Relaxed structures: FeZn2

Films of FeZn2 with (001) faces were cut to different thicknesses. Each has the bulk's composition, and bare surfaces. The in-plane lattice was held at the bulk's, and all atoms relaxed.

FeZn2 (I41/amd), spin-polarized, relaxed in r2SCAN:
{"group": "I4_1/amd", "origin": 2, "cell": {"a": 3.787, "c": 21.76}, "sites": [["Fe", "8e", 0, 0.25, 0.29], ["Zn", "8e", 0, 0.25, 0.1261], ["Zn", "8e", 0, 0.25, 0.7908]]}

The (001) surface of FeZn2 (I41/amd), 5.4 Å film, spin-polarized, relaxed in PBEsol:
6
Lattice="3.703 0 0 0 3.703 0 0 0 16.7033" pbc="T T F"
Zn 1.852 0 6.363
Fe 0 1.852 6.676
Zn 0 0 8.352
Zn 1.852 1.852 8.352
Fe 0 1.852 10.027
Zn 1.852 0 10.341

The (001) surface of FeZn2 (I41/amd), 5.4 Å film, spin-polarized, relaxed in r2SCAN:
6
Lattice="3.7874 0 0 0 3.7874 0 0 0 16.7033" pbc="T T F"
Zn 1.894 0 6.383
Fe 0 1.894 6.609
Zn 0 0 8.352
Zn 1.894 1.894 8.352
Fe 0 1.894 10.095
Zn 1.894 0 10.32

The (001) surface of FeZn2 (I41/amd), 10.9 Å film, spin-polarized, relaxed in PBEsol:
12
Lattice="3.703 0 0 0 3.703 0 0 0 22.1525" pbc="T T F"
Zn 1.852 0 6.358
Fe 0 1.852 6.674
Zn 0 0 8.334
Zn 1.852 1.852 8.354
Zn 1.852 0 10.206
Fe 0 1.852 10.188
Zn 0 0 11.947
Fe 1.852 1.852 11.964
Zn 1.852 0 13.818
Zn 0 1.852 13.798
Fe 1.852 1.852 15.478
Zn 0 0 15.794

The (001) surface of FeZn2 (I41/amd), 10.9 Å film, spin-polarized, relaxed in r2SCAN:
12
Lattice="3.7874 0 0 0 3.7874 0 0 0 22.1525" pbc="T T F"
Zn 1.894 0 6.422
Fe 0 1.894 6.587
Zn 0 0 8.323
Zn 1.894 1.894 8.377
Zn 1.894 0 10.185
Fe 0 1.894 10.205
Fe 1.894 1.894 11.947
Zn 0 0 11.967
Zn 1.894 0 13.83
Zn 0 1.894 13.776
Fe 1.894 1.894 15.565
Zn 0 0 15.731

The (001) surface of FeZn2 (I41/amd), 16.3 Å film, spin-polarized, relaxed in PBEsol:
18
Lattice="3.703 0 0 0 3.703 0 0 0 27.6016" pbc="T T F"
Zn 1.852 0 6.342
Fe 0 1.852 6.663
Zn 0 0 8.323
Zn 1.852 1.852 8.34
Zn 1.852 0 10.196
Fe 0 1.852 10.177
Zn 0 0 11.944
Fe 1.852 1.852 11.958
Zn 1.852 0 13.819
Zn 0 1.852 13.782
Fe 1.852 1.852 15.643
Zn 0 0 15.658
Fe 1.852 0 17.425
Zn 0 1.852 17.406
Zn 0 0 19.279
Zn 1.852 1.852 19.261
Fe 1.852 0 20.938
Zn 0 1.852 21.26

The (001) surface of FeZn2 (I41/amd), 16.3 Å film, spin-polarized, relaxed in r2SCAN:
18
Lattice="3.7874 0 0 0 3.7874 0 0 0 27.6016" pbc="T T F"
Zn 1.894 0 6.441
Fe 0 1.894 6.602
Zn 0 0 8.336
Zn 1.894 1.894 8.388
Zn 1.894 0 10.196
Fe 0 1.894 10.218
Zn 0 0 11.969
Fe 1.894 1.894 11.951
Zn 1.894 0 13.828
Zn 0 1.894 13.774
Zn 0 0 15.633
Fe 1.894 1.894 15.651
Fe 1.894 0 17.384
Zn 0 1.894 17.406
Zn 1.894 1.894 19.213
Zn 0 0 19.265
Fe 1.894 0 21
Zn 0 1.894 21.16

The (001) surface of FeZn2 (I41/amd), 21.8 Å film, spin-polarized, relaxed in PBEsol:
24
Lattice="3.703 0 0 0 3.703 0 0 0 33.0507" pbc="T T F"
Zn 1.852 0 6.363
Fe 0 1.852 6.685
Zn 0 0 8.342
Zn 1.852 1.852 8.36
Zn 1.852 0 10.21
Fe 0 1.852 10.194
Zn 0 0 11.95
Fe 1.852 1.852 11.969
Zn 1.852 0 13.819
Zn 0 1.852 13.784
Fe 1.852 1.852 15.638
Zn 0 0 15.652
Fe 1.852 0 17.413
Zn 0 1.852 17.398
Zn 1.852 1.852 19.232
Zn 0 0 19.267
Fe 1.852 0 21.082
Zn 0 1.852 21.101
Zn 1.852 1.852 22.841
Fe 0 0 22.856
Zn 1.852 0 24.691
Zn 0 1.852 24.708
Fe 0 0 26.366
Zn 1.852 1.852 26.688

The (001) surface of FeZn2 (I41/amd), 21.8 Å film, spin-polarized, relaxed in r2SCAN:
24
Lattice="3.7874 0 0 0 3.7874 0 0 0 33.0507" pbc="T T F"
Zn 1.894 0 6.436
Fe 0 1.894 6.6
Zn 0 0 8.336
Zn 1.894 1.894 8.386
Zn 1.894 0 10.196
Fe 0 1.894 10.219
Zn 0 0 11.975
Fe 1.894 1.894 11.956
Zn 1.894 0 13.833
Zn 0 1.894 13.782
Zn 0 0 15.642
Fe 1.894 1.894 15.66
Fe 1.894 0 17.391
Zn 0 1.894 17.409
Zn 1.894 1.894 19.218
Zn 0 0 19.269
Fe 1.894 0 21.095
Zn 0 1.894 21.075
Fe 0 0 22.832
Zn 1.894 1.894 22.855
Zn 1.894 0 24.664
Zn 0 1.894 24.715
Fe 0 0 26.451
Zn 1.894 1.894 26.614
